Relaxed structures: FeS2

Biaxial strain was applied to FeS2 in the (001) plane. Positive strain is tensile. The atoms and the rest of the lattice relaxed, so that the only stress is the imposed one.

FeS2 (Pnnm), relaxed in r2SCAN (VASP):
{"group": "Pnnm", "cell": {"a": 4.428, "b": 5.401, "c": 3.38}, "sites": [["Fe", "2a", 0, 0, 0], ["S", "4g", 0.2, 0.3784, 0]]}

FeS2 (Pnnm), relaxed in WC (GPAW):
{"group": "Pnnm", "cell": {"a": 4.392, "b": 5.362, "c": 3.36}, "sites": [["Fe", "2a", 0, 0, 0], ["S", "4g", 0.2064, 0.3748, 0]]}

FeS2 (Pnnm), -0.75% biaxial strain in the (001) plane, relaxed in r2SCAN (VASP):
{"group": "Pnnm", "cell": {"a": 4.395, "b": 5.361, "c": 3.392}, "sites": [["Fe", "2a", 0, 0, 0], ["S", "4g", 0.2007, 0.3784, 0]]}

FeS2 (Pnnm), -0.75% biaxial strain in the (001) plane, relaxed in PBEsol (VASP):
{"group": "Pnnm", "cell": {"a": 4.338, "b": 5.298, "c": 3.36}, "sites": [["Fe", "2a", 0, 0, 0], ["S", "4g", 0.207, 0.375, 0]]}

FeS2 (Pnnm), -0.75% biaxial strain in the (001) plane, relaxed in WC (GPAW):
{"group": "Pnnm", "cell": {"a": 4.359, "b": 5.321, "c": 3.374}, "sites": [["Fe", "2a", 0, 0, 0], ["S", "4g", 0.2069, 0.3751, 0]]}

FeS2 (Pnnm), +0.75% biaxial strain in the (001) plane, relaxed in r2SCAN (VASP):
{"group": "Pnnm", "cell": {"a": 4.461, "b": 5.442, "c": 3.369}, "sites": [["Fe", "2a", 0, 0, 0], ["S", "4g", 0.1994, 0.3785, 0]]}

FeS2 (Pnnm), +0.75% biaxial strain in the (001) plane, relaxed in PBEsol (VASP):
{"group": "Pnnm", "cell": {"a": 4.403, "b": 5.378, "c": 3.333}, "sites": [["Fe", "2a", 0, 0, 0], ["S", "4g", 0.206, 0.3746, 0]]}

FeS2 (Pnnm), +0.75% biaxial strain in the (001) plane, relaxed in WC (GPAW):
{"group": "Pnnm", "cell": {"a": 4.425, "b": 5.402, "c": 3.347}, "sites": [["Fe", "2a", 0, 0, 0], ["S", "4g", 0.2059, 0.3747, 0]]}

FeS2 (Pnnm), +1.5% biaxial strain in the (001) plane, relaxed in r2SCAN (VASP):
{"group": "Pnnm", "cell": {"a": 4.495, "b": 5.482, "c": 3.358}, "sites": [["Fe", "2a", 0, 0, 0], ["S", "4g", 0.1989, 0.3786, 0]]}

FeS2 (Pnnm), +1.5% biaxial strain in the (001) plane, relaxed in PBEsol (VASP):
{"group": "Pnnm", "cell": {"a": 4.436, "b": 5.418, "c": 3.32}, "sites": [["Fe", "2a", 0, 0, 0], ["S", "4g", 0.2056, 0.3745, 0]]}

FeS2 (Pnnm), +1.5% biaxial strain in the (001) plane, relaxed in WC (GPAW):
{"group": "Pnnm", "cell": {"a": 4.457, "b": 5.442, "c": 3.334}, "sites": [["Fe", "2a", 0, 0, 0], ["S", "4g", 0.2056, 0.3745, 0]]}

FeS2 (Pnnm), +1.5% biaxial strain in the (001) plane, other dimensions held, relaxed in r2SCAN (VASP):
{"group": "Pnnm", "cell": {"a": 4.495, "b": 5.482, "c": 3.38}, "sites": [["Fe", "2a", 0, 0, 0], ["S", "4g", 0.1992, 0.3787, 0]]}

FeS2 (Pnnm), +1.5% biaxial strain in the (001) plane, other dimensions held, relaxed in PBEsol (VASP):
{"group": "Pnnm", "cell": {"a": 4.436, "b": 5.418, "c": 3.347}, "sites": [["Fe", "2a", 0, 0, 0], ["S", "4g", 0.2064, 0.3745, 0]]}

FeS2 (Pnnm), +1.5% biaxial strain in the (001) plane, other dimensions held, relaxed in WC (GPAW):
{"group": "Pnnm", "cell": {"a": 4.457, "b": 5.442, "c": 3.36}, "sites": [["Fe", "2a", 0, 0, 0], ["S", "4g", 0.2064, 0.3745, 0]]}
